Relaxed structures: TlPbI3

Biaxial strain was applied to TlPbI3 in the (001) plane. Positive strain is tensile. The atoms and the rest of the lattice relaxed, so that the only stress is the imposed one.

TlPbI3 (Cmcm), +1.2% biaxial strain in the (001) plane, relaxed in r2SCAN (VASP):
{"group": "Cmcm", "cell": {"a": 4.718, "b": 15.414, "c": 11.793}, "sites": [["I", "4c", 0, 0.084, 0.25], ["I", "8f", 0, 0.3604, 0.0581], ["Pb", "4a", 0, 0, 0], ["Tl", "4c", 0, 0.2495, 0.75]]}

TlPbI3 (Cmcm), +1.2% biaxial strain in the (001) plane, relaxed in PBEsol (VASP):
{"group": "Cmcm", "cell": {"a": 4.629, "b": 15.039, "c": 11.549}, "sites": [["I", "4c", 0, 0.0874, 0.25], ["I", "8f", 0, 0.3574, 0.0575], ["Pb", "4a", 0, 0, 0], ["Tl", "4c", 0, 0.2464, 0.75]]}

TlPbI3 (Cmcm), +2.4% biaxial strain in the (001) plane, relaxed in r2SCAN (VASP):
{"group": "Cmcm", "cell": {"a": 4.773, "b": 15.597, "c": 11.691}, "sites": [["I", "4c", 0, 0.0865, 0.25], ["I", "8f", 0, 0.3624, 0.0583], ["Pb", "4a", 0, 0, 0], ["Tl", "4c", 0, 0.25, 0.75]]}

TlPbI3 (Cmcm), +2.4% biaxial strain in the (001) plane, relaxed in PBEsol (VASP):
{"group": "Cmcm", "cell": {"a": 4.684, "b": 15.217, "c": 11.434}, "sites": [["I", "4c", 0, 0.0904, 0.75], ["I", "8f", 0, 0.3596, 0.5578], ["Pb", "4a", 0, 0, 0], ["Tl", "4c", 0, 0.2464, 0.25]]}

TlPbI3 (Cmcm), +3.6% biaxial strain in the (001) plane, relaxed in r2SCAN (VASP):
{"group": "Cmcm", "cell": {"a": 4.829, "b": 15.78, "c": 11.592}, "sites": [["I", "4c", 0, 0.0888, 0.25], ["I", "8f", 0, 0.3644, 0.0584], ["Pb", "4a", 0, 0, 0], ["Tl", "4c", 0, 0.2507, 0.75]]}

TlPbI3 (Cmcm), +3.6% biaxial strain in the (001) plane, relaxed in PBEsol (VASP):
{"group": "Cmcm", "cell": {"a": 4.739, "b": 15.395, "c": 11.323}, "sites": [["I", "4c", 0, 0.0932, 0.25], ["I", "8f", 0, 0.3618, 0.0582], ["Pb", "4a", 0, 0, 0], ["Tl", "4c", 0, 0.2467, 0.75]]}

TlPbI3 (Cmcm), +3.6% biaxial strain in the (001) plane, other dimensions held, relaxed in r2SCAN (VASP):
{"group": "Cmcm", "cell": {"a": 4.829, "b": 15.78, "c": 11.903}, "sites": [["I", "4c", 0, 0.0843, 0.25], ["I", "8f", 0, 0.3643, 0.0573], ["Pb", "4a", 0, 0, 0], ["Tl", "4c", 0, 0.2542, 0.75]]}

TlPbI3 (Cmcm), +3.6% biaxial strain in the (001) plane, other dimensions held, relaxed in PBEsol (VASP):
{"group": "Cmcm", "cell": {"a": 4.739, "b": 15.395, "c": 11.669}, "sites": [["I", "4c", 0, 0.0879, 0.25], ["I", "8f", 0, 0.3616, 0.0574], ["Pb", "4a", 0, 0, 0], ["Tl", "4c", 0, 0.25, 0.75]]}
